Relaxed structures: Ca3Zn4

In Ca3Zn4, one Zn atom in 20 (8-fold site) was replaced by Li or In. All runs used one cell of 35 atoms, in which the atoms and the lattice relaxed.

Ca3Zn4 (C2/m), relaxed in r2SCAN:
{"group": "C2/m", "cell": {"a": 5.967, "b": 19.137, "c": 3.995, "beta": 131.98}, "sites": [["Ca", "2a", 0, 0, 0], ["Ca", "4h", 0, 0.313, 0.5], ["Zn", "4g", 0, 0.4347, 0], ["Zn", "4h", 0, 0.1343, 0.5]]}

Ca3Zn4 (C2/m), relaxed in PBEsol:
{"group": "C2/m", "cell": {"a": 5.9, "b": 18.954, "c": 3.908, "beta": 131.47}, "sites": [["Ca", "2a", 0, 0, 0], ["Ca", "4h", 0, 0.3121, 0.5], ["Zn", "4g", 0, 0.4345, 0], ["Zn", "4h", 0, 0.1348, 0.5]]}

Ca3Zn4 (C2/m), relaxed in HSE06:
{"group": "C2/m", "cell": {"a": 6.038, "b": 19.58, "c": 3.991, "beta": 131.36}, "sites": [["Ca", "2a", 0, 0, 0], ["Ca", "4h", 0, 0.3119, 0.5], ["Zn", "4g", 0, 0.4346, 0], ["Zn", "4h", 0, 0.1345, 0.5]]}

Li substituting for Zn (8-fold site) in Ca3Zn4 (C2/m), 1 in 20, relaxed in r2SCAN:
35
Lattice="8.0467 -4.4263 0 4.0173 8.8418 0 -6.032 -2.2077 9.64" pbc="T T T"
Zn 6.035 2.135 1.231
Zn 10.054 2.206 1.248
Zn 6.027 6.702 1.231
Zn 5.99 -2.212 1.261
Zn 2.054 2.207 1.261
Zn 5.951 -4.419 2.593
Zn 1.998 0.006 2.603
Zn 6.046 -0.01 2.603
Zn 2.093 4.414 2.593
Li 6.031 4.419 2.572
Ca 4.047 -2.127 3.634
Ca 3.997 2.122 3.634
Ca 8.089 2.113 3.616
Ca -0.001 2.211 3.586
Ca 3.973 6.725 3.616
Ca -2.041 0.017 6.022
Ca 2.039 4.405 6.022
Ca 2.013 -4.423 6.132
Ca 1.994 -0.017 6.051
Ca 6.05 0.012 6.051
Zn 4.032 -2.204 7.048
Zn -0.001 2.211 7.022
Zn 4.012 2.2 7.048
Zn -0.024 -2.202 7.061
Zn 0.021 6.624 7.061
Zn -0.031 -4.416 8.395
Zn -3.989 -0.004 8.395
Zn -0.014 0.007 8.373
Zn 4.022 -0.002 8.378
Zn 0.012 4.415 8.373
Ca 1.992 -6.61 9.639
Ca -2.01 -2.21 9.628
Ca 2.035 -2.236 9.639
Ca -2.018 2.217 9.593
Ca 2.016 2.205 9.593

Li substituting for Zn (8-fold site) in Ca3Zn4 (C2/m), 1 in 20, relaxed in PBEsol:
35
Lattice="7.8507 -4.4275 0 3.9237 8.852 0 -5.8872 -2.2122 9.5287" pbc="T T T"
Zn 5.842 -2.215 1.248
Zn 2.008 2.214 1.248
Zn 5.889 2.153 1.226
Zn 9.812 2.212 1.239
Zn 5.885 6.698 1.226
Zn 5.806 -4.42 2.566
Zn 1.949 0.009 2.573
Zn 5.901 -0.01 2.573
Zn 2.044 4.419 2.566
Li 5.887 4.425 2.553
Ca 3.945 -2.127 3.609
Ca 3.905 2.125 3.609
Ca 7.891 2.121 3.59
Ca 0 2.213 3.561
Ca 3.883 6.73 3.59
Ca -1.989 0.019 5.931
Ca 1.988 4.407 5.931
Ca 1.963 -4.427 6.048
Ca 1.945 -0.013 5.97
Ca 5.905 0.011 5.97
Zn 0 2.213 6.941
Zn -0.033 -2.207 6.972
Zn 3.934 -2.206 6.962
Zn 3.916 2.204 6.962
Zn 0.032 6.633 6.972
Zn -0.044 -4.422 8.292
Zn -3.88 -0.003 8.292
Zn -0.023 0.003 8.272
Zn 3.925 -0.001 8.279
Zn 0.023 4.424 8.272
Ca 1.947 -6.614 9.523
Ca -1.962 -2.213 9.519
Ca 1.98 -2.239 9.523
Ca -1.964 2.224 9.482
Ca 1.964 2.203 9.482

Li substituting for Zn (8-fold site) in Ca3Zn4 (C2/m), 1 in 20, relaxed in HSE06:
35
Lattice="8.0108 -4.5355 0 4.002 9.0649 0 -6.0064 -2.2647 9.8457" pbc="T T T"
Zn 5.954 -2.266 1.287
Zn 6.007 2.207 1.265
Zn 2.055 2.263 1.287
Zn 10.011 2.263 1.28
Zn 6.005 6.856 1.265
Zn 5.925 -4.529 2.649
Zn 2.085 4.526 2.649
Li 6.006 4.531 2.632
Zn 1.995 0.005 2.657
Zn 6.015 -0.007 2.657
Ca 4.024 -2.19 3.736
Ca 3.985 2.188 3.736
Ca 8.047 2.179 3.714
Ca -0.001 2.267 3.678
Ca 3.964 6.884 3.714
Ca -2.027 0.018 6.125
Ca 2.026 4.515 6.125
Ca 2.004 -4.534 6.237
Ca 1.985 -0.013 6.162
Ca 6.024 0.01 6.162
Zn -0.029 -2.259 7.211
Zn 4.016 -2.261 7.195
Zn -0.001 2.267 7.171
Zn 3.994 2.259 7.195
Zn 0.027 6.792 7.211
Zn -0.046 -4.528 8.57
Zn -3.957 -0.004 8.57
Zn -0.021 0.004 8.55
Zn 4.005 -0.001 8.556
Zn 0.02 4.529 8.55
Ca 1.984 -6.77 9.84
Ca -2.002 -2.266 9.835
Ca 2.024 -2.297 9.84
Ca -2.006 2.275 9.8
Ca 2.005 2.258 9.8

In substituting for Zn (8-fold site) in Ca3Zn4 (C2/m), 1 in 20, relaxed in r2SCAN:
35
Lattice="7.9503 -4.4813 0 3.9744 8.9615 0 -5.9624 -2.2401 9.5989" pbc="T T T"
Zn 5.962 -2.247 1.238
Zn 1.988 2.246 1.238
Zn 5.975 2.175 1.224
Zn 5.949 6.786 1.224
Zn 9.937 2.24 1.255
Zn 1.975 0.02 2.547
Zn 5.975 -0.02 2.547
Zn 5.894 -4.473 2.565
Zn 2.056 4.473 2.565
In 5.962 4.481 2.687
Ca 3.996 -2.157 3.605
Ca 0 2.24 3.572
Ca 3.954 2.157 3.605
Ca 7.982 2.16 3.609
Ca 3.942 6.801 3.609
Ca 1.988 -4.481 6.03
Ca -2.003 0.016 5.999
Ca 1.981 0.001 6.039
Ca 5.969 -0.001 6.039
Ca 2.003 4.465 5.999
Zn -0.027 -2.239 7.018
Zn 3.978 -2.236 7.041
Zn 0 2.24 7.04
Zn 3.972 2.236 7.041
Zn 0.027 6.72 7.018
Zn -0.017 -4.474 8.34
Zn -3.957 -0.007 8.34
Zn -0.025 -0.008 8.331
Zn 0.024 4.489 8.331
Zn 3.975 0 8.36
Ca 1.995 -2.25 9.586
Ca -1.987 -2.24 9.593
Ca -1.985 2.246 9.579
Ca 1.985 2.235 9.579
Ca 5.955 2.25 9.586

In substituting for Zn (8-fold site) in Ca3Zn4 (C2/m), 1 in 20, relaxed in PBEsol:
35
Lattice="7.7746 -4.4569 0 3.8898 8.9182 0 -5.8322 -2.2307 9.5282" pbc="T T T"
Zn 5.804 -2.238 1.234
Zn 1.972 2.24 1.234
Zn 5.835 2.165 1.217
Zn 9.72 2.232 1.25
Zn 5.83 6.755 1.217
Zn 1.943 0.022 2.54
Zn 5.833 -0.021 2.54
Zn 5.734 -4.45 2.557
Zn 2.041 4.452 2.557
In 5.833 4.46 2.669
Ca 0.001 2.229 3.55
Ca 3.901 -2.141 3.608
Ca 3.875 2.143 3.608
Ca 7.805 2.139 3.598
Ca 3.861 6.781 3.598
Ca -1.965 0.02 5.929
Ca 1.966 4.439 5.929
Ca 1.943 -4.458 5.977
Ca 1.934 0.002 5.979
Ca 5.842 0 5.979
Zn -0.034 -2.228 6.957
Zn 3.887 -2.222 6.98
Zn 0 2.229 6.967
Zn 3.889 2.224 6.98
Zn 0.035 6.687 6.957
Zn -0.028 -4.454 8.279
Zn -3.86 -0.006 8.279
Zn -0.036 -0.008 8.266
Zn 3.888 0.001 8.297
Zn 0.037 4.466 8.266
Ca 1.936 -6.673 9.522
Ca -1.944 -2.23 9.523
Ca 1.95 -2.244 9.522
Ca -1.937 2.243 9.498
Ca 1.938 2.216 9.498

In substituting for Zn (8-fold site) in Ca3Zn4 (C2/m), 1 in 20, relaxed in HSE06:
35
Lattice="7.9109 -4.6003 0 3.9609 9.2104 0 -5.9359 -2.305 9.7661" pbc="T T T"
Zn 5.926 -2.306 1.265
Zn 1.987 2.309 1.265
Zn 5.948 2.257 1.253
Zn 9.892 2.307 1.285
Zn 5.926 6.958 1.253
Zn 5.855 -4.595 2.609
Zn 1.98 0.018 2.585
Zn 5.933 -0.014 2.585
Zn 2.058 4.599 2.609
In 5.937 4.607 2.719
Ca 0.001 2.302 3.645
Ca 3.967 -2.226 3.686
Ca 3.946 2.23 3.686
Ca 7.936 2.231 3.688
Ca 3.938 6.983 3.688
Ca 1.976 -4.603 6.097
Ca -1.994 0.013 6.085
Ca 1.972 0.008 6.123
Ca 5.941 -0.004 6.123
Ca 1.997 4.591 6.085
Zn -0.018 -2.299 7.138
Zn 0.021 6.903 7.138
Zn 3.948 -2.294 7.167
Zn 0.001 2.302 7.162
Zn 3.965 2.298 7.167
Zn -0.011 -4.595 8.484
Zn -3.948 -0.011 8.484
Zn -0.022 -0.011 8.475
Zn 3.957 0.002 8.511
Zn 0.024 4.615 8.475
Ca -1.972 2.307 9.748
Ca 1.975 2.297 9.748
Ca 1.968 -6.898 9.765
Ca -1.979 -2.303 9.762
Ca 1.984 -2.308 9.765
